Relaxed structures: InGaP2

In InGaP2, one In atom in 7 was replaced by Zn, Cd or Hg. All runs used one cell of 28 atoms, in which the atoms and the lattice relaxed.

Zn substituting for In in InGaP2 (R3m), 1 in 7, relaxed in PBEsol (VASP):
{"group": "R3", "cell": {"a": 10.471, "c": 19.638}, "sites": [["Ga", "3a", 0, 0, 0.5002], ["Ga", "9b", 0.0472, 0.8105, 0.1647], ["Ga", "9b", 0.1461, 0.4331, 0.5012], ["In", "9b", 0.0497, 0.8067, 0.6655], ["In", "9b", 0.1434, 0.4235, 0.9996], ["P", "3a", 0, 0, 0.3809], ["P", "3a", 0, 0, 0.8772], ["P", "9b", 0.0434, 0.8221, 0.0456], ["P", "9b", 0.0472, 0.8083, 0.5363], ["P", "9b", 0.1426, 0.4282, 0.8705], ["P", "9b", 0.1443, 0.4286, 0.3815], ["Zn", "3a", 0, 0, 0.9972]]}

Cd substituting for In in InGaP2 (R3m), 1 in 7, relaxed in PBEsol (VASP):
{"group": "R3", "cell": {"a": 10.525, "c": 19.786}, "sites": [["Cd", "3a", 0, 0, 0.9956], ["Ga", "3a", 0, 0, 0.5006], ["Ga", "9b", 0.0481, 0.809, 0.1663], ["Ga", "9b", 0.1441, 0.4306, 0.4995], ["In", "9b", 0.0481, 0.8079, 0.6661], ["In", "9b", 0.1445, 0.4265, 0.9988], ["P", "3a", 0, 0, 0.3815], ["P", "3a", 0, 0, 0.8692], ["P", "9b", 0.0466, 0.812, 0.0484], ["P", "9b", 0.0487, 0.81, 0.5376], ["P", "9b", 0.1417, 0.4271, 0.3806], ["P", "9b", 0.1431, 0.4283, 0.8704]]}

Hg substituting for In in InGaP2 (R3m), 1 in 7, relaxed in PBEsol (VASP):
{"group": "R3", "cell": {"a": 10.524, "c": 19.786}, "sites": [["Ga", "3a", 0, 0, 0.4993], ["Ga", "9b", 0.0469, 0.2366, 0.1671], ["Ga", "9b", 0.1425, 0.7147, 0.5003], ["Hg", "3a", 0, 0, 0.0056], ["In", "9b", 0.0513, 0.2403, 0.6677], ["In", "9b", 0.1416, 0.715, 0.0007], ["P", "3a", 0, 0, 0.1309], ["P", "3a", 0, 0, 0.6184], ["P", "9b", 0.0481, 0.2396, 0.2859], ["P", "9b", 0.0482, 0.2384, 0.7962], ["P", "9b", 0.1432, 0.7152, 0.1291], ["P", "9b", 0.1456, 0.713, 0.6183]]}
